Monoclinic Tl3Ga3Se4Te2 from first principles

Tl3Ga3Se4Te2 was derived from In3Ga3Se4Te2 (Cm; itself made from InSe by substitution) by replacing In by Tl.

The geometry is from r2SCAN+D3(BJ) (our DFT code, 500 eV cutoff) under symmetry constraints. Single-point runs followed with the hybrid HSE06+D3(BJ) (our DFT code). Values from rVV10 (our DFT code) follow a separate relaxation.

Computing times, on virtual CPUs of a shared Intel Xeon server
Method | k-points | One run
r2SCAN+D3(BJ) (our DFT code) | 8×8×8 | 5.4 min on 16 CPUs
r2SCAN+D3(BJ) (VASP) | 8×8×8 | not given
rVV10 (our DFT code) | 8×8×8 | 3.7 min on 16 CPUs
HSE06+D3(BJ) (our DFT code) | 5×5×5 | 6.2 min on 8 CPUs
One run is the wall time to compute the 12-atom cell from scratch, at fixed geometry with those k-points, plus any analysis of its bands, orbitals and charges, which differs between methods.

Spin-orbit coupling is left out of the properties listed below, though the crystal holds Te and Tl.

data_Tl3Ga3Se4Te2
_symmetry_space_group_name_H-M 'Cm'
_symmetry_Int_Tables_number 8
_cell_length_a 16.944
_cell_length_b 4.041
_cell_length_c 12.524
_cell_angle_alpha 90
_cell_angle_beta 123.58
_cell_angle_gamma 90
loop_
_atom_site_label
_atom_site_fract_x
_atom_site_fract_y
_atom_site_fract_z
Ga1 0.5353 0 0.3877
Ga2 0.6612 0 0.348
Ga3 0.3422 0 0.665
Se1 0.8297 0 0.5398
Se2 0.5711 0 0.6035
Se3 0.5024 0 0.8496
Se4 0.2139 0 0.9285
Tl1 0.8385 0 0.0315
Tl2 0.9839 0 0.9842
Tl3 0.202 0 0.6994
Te1 0.176 0 0.2215
Te2 0.913 0 0.2989

Band gap (eV): r2SCAN+D3(BJ) gives 0.03, HSE06+D3(BJ) gives 0.26, rVV10 gives 0.00
Formation energy (eV/atom): r2SCAN+D3(BJ) gives −0.383, rVV10 gives −0.270
Volume per atom (Å³): r2SCAN+D3(BJ) gives 29.77, rVV10 gives 31.06

The r2SCAN+D3(BJ) gap is so narrow that the bands may be crossed or inverted.

At 0 K, the machine-learned potential PET-MAD-S 1.6+D3(BJ) finds no imaginary vibration in a supercell of 24 atoms.